Relaxed structures: ZrTiGe2

In ZrTiGe2, every Ge atom was replaced by C or Si. Each began in the structure of ZrTiGe2, and the atoms and the lattice relaxed within its symmetry.

ZrTiGe2 (P2/m), relaxed in optB86b-vdW (VASP):
{"group": "P2/m", "cell": {"a": 3.095, "b": 3.784, "c": 6.194, "beta": 103.14}, "sites": [["Ge", "2n", 0.0086, 0.5, 0.2685], ["Ti", "1g", 0.5, 0, 0.5], ["Zr", "1d", 0.5, 0, 0]]}

ZrTiGe2 (P2/m), relaxed in LAK (VASP):
{"group": "P2/m", "cell": {"a": 3.148, "b": 3.79, "c": 6.276, "beta": 103.47}, "sites": [["Ge", "2n", 0.0038, 0.5, 0.2726], ["Ti", "1g", 0.5, 0, 0.5], ["Zr", "1d", 0.5, 0, 0]]}

ZrTiGe2 (P2/m), relaxed in PBE (CP2K):
{"group": "P2/m", "cell": {"a": 3.125, "b": 3.804, "c": 6.251, "beta": 103.75}, "sites": [["Ge", "2n", 0.009, 0.5, 0.2677], ["Ti", "1g", 0.5, 0, 0.5], ["Zr", "1d", 0.5, 0, 0]]}

ZrTiC2 (P2/m), unstable to distortion according to a learned potential, relaxed in optB86b-vdW (VASP):
{"group": "P2/m", "cell": {"a": 2.932, "b": 3.003, "c": 5.485, "beta": 98.09}, "sites": [["C", "2n", 0.2751, 0.5, 0.7387], ["Ti", "1g", 0.5, 0, 0.5], ["Zr", "1a", 0, 0, 0]]}

ZrTiSi2 (P2/m), unstable to distortion according to a learned potential, relaxed in optB86b-vdW (VASP):
{"group": "P2/m", "cell": {"a": 2.919, "b": 3.786, "c": 5.945, "beta": 99.57}, "sites": [["Si", "2n", 0.0184, 0.5, 0.7173], ["Ti", "1g", 0.5, 0, 0.5], ["Zr", "1d", 0.5, 0, 0]]}

ZrTiSi2 (P2/m), unstable to distortion according to a learned potential, relaxed in LAK (VASP):
{"group": "P2/m", "cell": {"a": 2.953, "b": 3.791, "c": 6.036, "beta": 99.92}, "sites": [["Si", "2n", 0.0237, 0.5, 0.712], ["Ti", "1g", 0.5, 0, 0.5], ["Zr", "1d", 0.5, 0, 0]]}

ZrTiSi2 (P2/m), unstable to distortion according to a learned potential, relaxed in PBE (CP2K):
{"group": "P2/m", "cell": {"a": 2.944, "b": 3.791, "c": 5.979, "beta": 100.15}, "sites": [["Si", "2n", 0.0195, 0.5, 0.7172], ["Ti", "1g", 0.5, 0, 0.5], ["Zr", "1d", 0.5, 0, 0]]}

ZrTiSi2 (P2/m), held on the lattice of ZrTiGe2, relaxed in PBEsol (GPAW):
{"group": "P2/m", "cell": {"a": 3.044, "b": 3.759, "c": 6.116, "beta": 102.45}, "sites": [["Si", "2n", 0.0222, 0.5, 0.7151], ["Ti", "1g", 0.5, 0, 0.5], ["Zr", "1d", 0.5, 0, 0]]}

ZrTiSi2 (P2/m), held on the lattice of ZrTiGe2, relaxed in optB86b-vdW (VASP):
{"group": "P2/m", "cell": {"a": 3.095, "b": 3.784, "c": 6.194, "beta": 103.15}, "sites": [["Si", "2n", 0.0214, 0.5, 0.7145], ["Ti", "1g", 0.5, 0, 0.5], ["Zr", "1d", 0.5, 0, 0]]}
